Orthorhombic LaAlGe2 from first principles

The starting structure is a calculated one from the Alexandria database (agm002197063).

The geometry is from r2SCAN (500 eV cutoff) under symmetry constraints. Values from PBEsol and the machine-learned potential PET-OMAD-S follow a separate relaxation.

Computing times, on virtual CPUs of a shared AMD EPYC server
Method | k-points | One run
r2SCAN | 8×8×8 | 1.7 min on 2 CPUs
PBEsol | 8×8×8 | 73 s on 1 CPU
r2SCAN+SOC | 8×8×8 | 1.9 min on 2 CPUs
HSE06 | 8×8×8 | 45 s on 12 CPUs
PET-OMAD-S | n/a | under 1 s on 1 CPU
One run is the wall time to compute the 8-atom cell from scratch, at fixed geometry with those k-points, plus any analysis of its bands, orbitals and charges, which differs between methods.

The density of states is a broadened average over interpolated bands, and can be 20% or more from the value at the Fermi level itself.

The crystal is orthorhombic, Cmcm (No. 63), with a = 4.557 Å, b = 16.358 Å, c = 4.842 Å. Its sites are Al 4c (0, 0.6822, 1/4); Ge 4c (0, 0.5299, 1/4), 4c (0, 0.2541, 1/4); La 4c (0, 0.1042, 3/4).

At 0 K, PET-OMAD-S finds almost no stiffness against one strain.

Property | Method and value
Formation energy (eV/atom) | r2SCAN gives −0.563, PBEsol gives −0.541, PET-OMAD-S gives −0.497
Volume per atom (Å³) | r2SCAN gives 22.56, PBEsol gives 21.93, PET-OMAD-S gives 21.85
Bulk modulus (GPa) | PBEsol gives 73
Density of states at E_F (states/eV per atom) | r2SCAN gives 0.34, PBEsol gives 0.41
Highest phonon at Γ (cm⁻¹) | PBEsol gives 327, PET-OMAD-S gives 322

It has no band gap in r2SCAN, and the states at the Fermi level are mainly Ge p and La d. It has none in HSE06 either.